Relaxed structures: Sr2HgO2Br2

One point defect at a time was put into Sr2HgO2Br2: Sr vacancy; Hg vacancy. The perfect cell has 28 atoms. Its lattice was held, and the atoms relaxed.

Sr2HgO2Br2 (C2/m), relaxed in HSE06:
{"group": "C2/m", "cell": {"a": 12.008, "b": 4.051, "c": 8.141, "beta": 122.84}, "sites": [["Br", "4i", 0.0801, 0.5, 0.3746], ["Hg", "2a", 0, 0, 0], ["O", "4i", 0.1858, 0, 0.0662], ["Sr", "4i", 0.1929, 0, 0.768]]}

Sr2HgO2Br2 (C2/m), relaxed in PBEsol:
{"group": "C2/m", "cell": {"a": 11.862, "b": 4.007, "c": 8.004, "beta": 122.76}, "sites": [["Br", "4i", 0.0801, 0.5, 0.3732], ["Hg", "2a", 0, 0, 0], ["O", "4i", 0.1881, 0, 0.0676], ["Sr", "4i", 0.1913, 0, 0.7638]]}

Sr2HgO2Br2 (C2/m), relaxed in r2SCAN+rVV10:
{"group": "C2/m", "cell": {"a": 11.897, "b": 4.017, "c": 8.049, "beta": 122.88}, "sites": [["Br", "4i", 0.0809, 0.5, 0.3733], ["Hg", "2a", 0, 0, 0], ["O", "4i", 0.188, 0, 0.0677], ["Sr", "4i", 0.1906, 0, 0.763]]}

A neutral Sr vacancy in Sr2HgO2Br2 (C2/m), 28-atom cell, spin-polarized, relaxed in HSE06:
27
Lattice="0 -8.1019 0 4.3823 -4.051 -6.8614 7.6255 4.051 6.8035" pbc="T T T"
Br 3.68 -10.089 -4.312
Br 3.68 -6.115 -4.312
Br 6.579 -8.102 -2.457
Br 6.817 -4.051 -2.489
Sr 3.084 -8.102 -1.773
Sr 9.397 -6.09 -1.692
Sr 9.397 -2.012 -1.692
O 10.145 -4.051 -0.656
O 10.074 -8.102 -0.514
O 4.157 -6.332 -0.269
O 4.157 -1.77 -0.269
Hg 0.068 -4.051 -0.074
Hg 6.131 -6.097 0.032
Hg 6.131 -2.005 0.032
O 8.059 -6.069 0.413
O 8.059 -2.033 0.413
O 1.945 0 0.412
O 1.896 -4.051 0.659
Sr 8.854 -4.051 1.477
Sr 8.848 0 1.63
Sr 2.489 -6.049 1.696
Sr 2.489 -2.053 1.696
Br 5.224 0 2.29
Br 5.113 -4.051 2.451
Br 8.147 -2.132 4.109
Br 8.147 2.132 4.109
Hg 7.628 -4.051 6.773

A neutral Sr vacancy in Sr2HgO2Br2 (C2/m), 28-atom cell, spin-polarized, relaxed in PBEsol:
27
Lattice="0 -8.0131 0 4.314 -4.0066 -6.7413 7.5481 4.0066 6.7108" pbc="T T T"
Br 3.588 -9.94 -4.354
Br 3.588 -6.086 -4.354
Br 6.593 -8.013 -2.536
Br 6.728 -4.007 -2.488
Sr 3.157 -8.013 -1.7
Sr 9.233 -6.025 -1.664
Sr 9.233 -1.988 -1.664
O 9.952 -4.007 -0.572
O 9.895 -8.013 -0.49
O 4.05 -6.285 -0.306
O 4.05 -1.728 -0.306
Hg 11.832 -8.013 -0.045
Hg 5.97 -6.082 0.009
Hg 5.97 -1.932 0.009
O 7.903 -6.013 0.418
O 7.903 -2 0.418
O 1.901 0 0.445
O 1.851 -4.007 0.665
Sr 8.59 -4.007 1.545
Sr 2.633 -6.041 1.622
Sr 2.633 -1.973 1.622
Sr 8.671 0 1.641
Br 5.227 -4.007 2.427
Br 5.368 0 2.519
Br 8.129 -2.082 4.168
Br 8.129 2.082 4.168
Hg 7.555 0 6.686

A neutral Sr vacancy in Sr2HgO2Br2 (C2/m), 28-atom cell, spin-polarized, relaxed in r2SCAN:
27
Lattice="0 -8.0933 0 4.3658 -4.0466 -6.8411 7.5966 4.0466 6.7832" pbc="T T T"
Br 3.677 -10.049 -4.369
Br 3.677 -6.138 -4.369
Br 6.583 -8.093 -2.51
Br 6.764 -4.047 -2.509
Sr 3.139 -8.093 -1.755
Sr 9.34 -6.086 -1.701
Sr 9.34 -2.007 -1.701
O 10.079 -4.047 -0.622
O 10.012 -8.093 -0.508
O 4.089 -6.306 -0.283
O 4.089 -1.787 -0.283
Hg 0.058 -4.047 -0.087
Hg 6.043 -6.097 0.014
Hg 6.043 -1.996 0.014
O 7.981 -6.066 0.4
O 7.981 -2.027 0.4
O 1.948 0 0.437
O 1.911 -4.047 0.622
Sr 8.743 -4.047 1.514
Sr 8.778 0 1.644
Sr 2.564 -6.081 1.689
Sr 2.564 -2.012 1.689
Br 5.317 0 2.431
Br 5.174 -4.047 2.455
Br 8.149 -2.114 4.14
Br 8.149 2.114 4.14
Hg 7.595 -4.047 6.764

A neutral Sr vacancy in Sr2HgO2Br2 (C2/m), 28-atom cell, spin-polarized, relaxed in r2SCAN+rVV10:
27
Lattice="0 -8.0343 0 4.3394 -4.0172 -6.7795 7.557 4.0172 6.7261" pbc="T T T"
Br 3.668 -9.988 -4.325
Br 3.668 -6.08 -4.325
Br 6.542 -8.034 -2.483
Br 6.707 -4.017 -2.478
Sr 3.129 -8.034 -1.751
Sr 9.283 -6.042 -1.691
Sr 9.283 -1.993 -1.691
O 10.024 -4.017 -0.608
O 9.953 -8.034 -0.499
O 4.043 -6.226 -0.302
O 4.043 -1.809 -0.302
Hg 0.071 -4.017 -0.096
Hg 5.995 -6.035 0.007
Hg 5.995 -1.999 0.007
O 7.93 -6.022 0.402
O 7.93 -2.012 0.402
O 1.953 0 0.438
O 1.928 -4.017 0.599
Sr 8.696 -4.017 1.517
Sr 8.721 0 1.645
Sr 2.559 -6.037 1.689
Sr 2.559 -1.997 1.689
Br 5.163 -4.017 2.442
Br 5.289 0 2.416
Br 8.107 -2.093 4.115
Br 8.107 2.093 4.115
Hg 7.561 -4.017 6.71

A neutral Hg vacancy in Sr2HgO2Br2 (C2/m), 28-atom cell, spin-polarized, relaxed in HSE06:
{"group": "C2/m", "cell": {"a": 16.283, "b": 8.102, "c": 12.008, "beta": 122.84}, "sites": [["Br", "4i", 0.1852, 0.5, 0.5771], ["Br", "4i", 0.1891, 0, 0.5823], ["Br", "8j", 0.1841, 0.2454, 0.0779], ["Hg", "2b", 0, 0.5, 0], ["Hg", "4h", 0, 0.2445, 0.5], ["O", "4i", 0.0322, 0.5, 0.1856], ["O", "4i", 0.0355, 0, 0.2005], ["O", "8j", 0.0328, 0.2455, 0.6861], ["Sr", "4i", 0.1156, 0.5, 0.805], ["Sr", "4i", 0.1234, 0, 0.8148], ["Sr", "8j", 0.1179, 0.2568, 0.307]]}

A neutral Hg vacancy in Sr2HgO2Br2 (C2/m), 28-atom cell, spin-polarized, relaxed in PBEsol:
{"group": "C2/m", "cell": {"a": 16.007, "b": 8.013, "c": 11.862, "beta": 122.76}, "sites": [["Br", "4i", 0.182, 0.5, 0.5766], ["Br", "4i", 0.1882, 0, 0.5809], ["Br", "8j", 0.1844, 0.245, 0.0789], ["Hg", "2b", 0, 0.5, 0], ["Hg", "4h", 0, 0.2408, 0.5], ["O", "4i", 0.0322, 0.5, 0.1874], ["O", "4i", 0.0353, 0, 0.2037], ["O", "8j", 0.0336, 0.2439, 0.6881], ["Sr", "4i", 0.117, 0.5, 0.8056], ["Sr", "4i", 0.1241, 0, 0.8205], ["Sr", "8j", 0.1196, 0.2523, 0.3065]]}

A neutral Hg vacancy in Sr2HgO2Br2 (C2/m), 28-atom cell, spin-polarized, relaxed in r2SCAN:
{"group": "C2/m", "cell": {"a": 16.231, "b": 8.093, "c": 11.962, "beta": 122.82}, "sites": [["Br", "4i", 0.1837, 0.5, 0.5775], ["Br", "4i", 0.1887, 0, 0.5819], ["Br", "8j", 0.1833, 0.2446, 0.078], ["Hg", "2b", 0, 0.5, 0], ["Hg", "4h", 0, 0.2419, 0.5], ["O", "4i", 0.0324, 0.5, 0.187], ["O", "4i", 0.0346, 0, 0.1987], ["O", "8j", 0.0329, 0.2439, 0.6874], ["Sr", "4i", 0.1161, 0.5, 0.8046], ["Sr", "4i", 0.1246, 0, 0.8178], ["Sr", "8j", 0.119, 0.2549, 0.3069]]}

A neutral Hg vacancy in Sr2HgO2Br2 (C2/m), 28-atom cell, spin-polarized, relaxed in r2SCAN+rVV10:
{"group": "C2/m", "cell": {"a": 16.099, "b": 8.034, "c": 11.897, "beta": 122.88}, "sites": [["Br", "4i", 0.1831, 0.5, 0.5777], ["Br", "4i", 0.1884, 0, 0.5816], ["Br", "8j", 0.1831, 0.2446, 0.0786], ["Hg", "2b", 0, 0.5, 0], ["Hg", "4h", 0, 0.2404, 0.5], ["O", "4i", 0.0329, 0.5, 0.1879], ["O", "4i", 0.0337, 0, 0.1947], ["O", "8j", 0.0329, 0.2425, 0.6882], ["Sr", "4i", 0.1166, 0.5, 0.8047], ["Sr", "4i", 0.1259, 0, 0.8201], ["Sr", "8j", 0.12, 0.2538, 0.3071]]}
